ScZr2ZnN (P4/mmm)

The starting structure is a calculated one from the Alexandria database (agm001620462).

How was it computed?
The geometry is from r2SCAN (our DFT code, 500 eV cutoff) under symmetry constraints. Single-point runs followed with RPA@r2SCAN (VASP). Values from the hybrid HSE06 (our DFT code) and PBEsol (our DFT code) follow a separate relaxation.

Computing times, on virtual CPUs of a shared AMD EPYC server
Method | k-points | One run
r2SCAN (our DFT code) | 8×8×8 | 34 s on 1 CPU
r2SCAN (VASP) | 8×8×8 | not given
PBEsol (our DFT code) | 8×8×8 | 26 s on 1 CPU
r2SCAN+D3(BJ)+SOC (our DFT code) | 8×8×8 | 48 s on 1 CPU
HSE06 (our DFT code) | 7×7×7 | 39 s on 2 CPUs
RPA@r2SCAN (VASP) | n/a | not given
One run is the wall time to compute the 5-atom cell from scratch, at fixed geometry with those k-points, plus any analysis of its bands, orbitals and charges, which differs between methods. The RPA's time for a cell covers about twenty starts of its program, on the primitive cell and several k-meshes, which count as one run.

The RPA's numerical error is about 5 meV per atom in a crystal with a clear gap and 15 in one without, or at times three times that, so it doesn't resolve smaller differences. HSE06 tends to make a metal's bands too wide and its moments too large, so a GGA is often nearer to measurement. The density of states is a broadened average over interpolated bands, and can be 20% or more from the value at the Fermi level itself.

Where are the atoms?
The crystal is tetragonal (P4/mmm). Its primitive cell in POSCAR format:
ScZr2ZnN
1.0
4.4381 0 0
0 4.4381 0
0 0 4.3568
N Sc Zn Zr
1 1 1 2
Direct
0 0 0.5
0 0 0
0.5 0.5 0
0 0.5 0.5
0.5 0 0.5

What does the calculation predict?
Property | r2SCAN | HSE06 | PBEsol | RPA@r2SCAN
Formation energy (eV/atom) | −0.993 | −0.952 | −0.971 | −0.903
Volume per atom (Å³) | 17.16 | 17.12 | 16.75 | n/a
Bulk modulus (GPa) | n/a | 140 | 141 | n/a
Density of states at E_F (states/eV per atom) | 0.43 | 0.34 | 0.46 | n/a
Shear modulus (GPa) | n/a | 98 | 92 | n/a
Debye temperature from elasticity (K) | n/a | 519 | 501 | n/a

It has no band gap in r2SCAN, and the states at the Fermi level are mainly Zr d and Sc d. It has none in HSE06 either.

What is known of its stability?
At 0 K, r2SCAN finds no imaginary vibration at the zone centre, though the machine-learned potential PET-OMat-S finds it unstable, with imaginary vibration in a supercell of 40 atoms (down to 32i cm⁻¹).